Relaxed structures: BaCd2S3

In BaCd2S3, every Ba atom was replaced by Ca or Pb. Each began in the structure of BaCd2S3, and the atoms and the lattice relaxed within its symmetry.

PbCd2S3 (Cmmm), unstable to distortion according to a learned potential, relaxed in PBEsol (GPAW):
{"group": "Cmmm", "cell": {"a": 5.138, "b": 14.888, "c": 3.801}, "sites": [["Cd", "4i", 0, 0.331, 0], ["Pb", "2d", 0, 0, 0.5], ["S", "2b", 0, 0.5, 0], ["S", "4i", 0, 0.1615, 0]]}

PbCd2S3 (Cmmm), held on the lattice of BaCd2S3, relaxed in PBEsol (GPAW):
{"group": "Cmmm", "cell": {"a": 5.199, "b": 15.073, "c": 4.139}, "sites": [["Cd", "4i", 0, 0.3309, 0], ["Pb", "2d", 0, 0, 0.5], ["S", "2b", 0, 0.5, 0], ["S", "4i", 0, 0.1616, 0]]}
